Magnetic moments of NiCrAlO4 (Imma)

The starting structure is that of FeCrAlO4 (Imma), with Fe replaced by Ni.

VASP relaxed the atoms and the lattice in PBE+U, with PBE PAW potentials (O, Al, Cr_pv, Ni_pv), a 520 eV cutoff, Gaussian smearing of 0.05 eV, U = 3.7 eV on Cr d, U = 6.2 eV on Ni d and 5×5×5 k-points along the computed cell's own vectors. r2SCAN was run once at that geometry, with no U, from the same starting spins. Its potential for Cr has the 3p shell in the core. The spins are collinear and spin–orbit coupling is left out, so no moment has an orbital part. An atom's moment is the part within a sphere round it, so the atoms' moments needn't add up to the cell's. In a test, such moments on V to Ni lay typically 0.2 to 0.4 μB from measured ordered moments. In a test, a search of spin orders like the one below ended with antiparallel spins for three in four known antiferromagnets, and with parallel ones for seven in eight ferromagnets.

Computing times, on virtual CPUs of a shared Intel Xeon server
Method | k-points | Work | Runs | Total CPU time
PBE+U (VASP) | 5×5×5 | 1 cell of 14 atoms, relaxed | 14 | 5.1 h
r2SCAN (VASP) | 5×5×5 | 1 cell of 14 atoms, fixed geometry | 1 | 38 min
A total includes any relaxation, mostly from another method's geometry, and further runs for band edges, spin states, other properties or references, whose cells and meshes can differ.

The PBE+U formation energy is against the pure elements, each relaxed by the same method but with no U on Cr or Ni. It includes the fitted corrections of Wang et al. (2021) that the Materials Project uses: −0.687 eV for each O, −1.999 eV for each Cr and −2.541 eV for each Ni. In a test on known compounds, such values lay typically 0.05 eV per atom from measured enthalpies, and over 0.18 in one case of ten. It doesn't show whether the crystal is stable against other compounds.

The crystal is orthorhombic (Imma). Its 14-atom cell in POSCAR format:
NiCrAlO4
1.0
-2.8984 3.0145 4.1068
2.8984 -3.0145 4.1068
2.8984 3.0145 -4.1068
O Al Cr Ni
8 2 2 2
Direct
0.7658 0.7842 0.5184
0.7658 0.2474 0.9816
0.2342 0.2158 0.4816
0.2342 0.7526 0.0184
0.7818 0.2446 0.5372
0.2074 0.2446 0.9628
0.2182 0.7554 0.4628
0.7926 0.7554 0.0372
0 0.5 0
0 0 0.5
0 0 0
0.5 0 0.5
0.3824 0.6324 0.75
0.6176 0.3676 0.25

Spin moments in μB, in the same order of atoms:
PBE+U: −0.03 −0.03 0.03 0.03 0.00 −0.03 0.03 0.00 0.00 0.00 2.94 −2.94 1.81 −1.81
r2SCAN: −0.06 −0.06 0.06 0.06 −0.02 −0.04 0.04 0.02 0.00 0.00 2.86 −2.86 1.68 −1.68

Net spin moment of the 14-atom cell: PBE+U gives 0.00 μB, r2SCAN gives 0.00 μB
Formation energy: PBE+U gives −2.421 eV/atom
Volume: PBE+U gives 10.25 Å³ per atom

In PBE+U the state given has antiparallel spins that cancel, and a gap at the computed k-points. Its spins started with sizes of 4 μB on Cr and 3 μB on Ni. The crystal was first relaxed from a start with parallel spins, and two other patterns of signs were then tried at that geometry. The lower lay 106 meV per atom of Cr or Ni below the first state, so it was relaxed in its turn and is the one given. The first had parallel spins, with a net moment of 10.00 μB for this cell. An order that wasn't tried may lie lower. The relaxation kept the symmetry of the atoms and their starting spins. Any distortions of under 0.02 Å were then averaged out.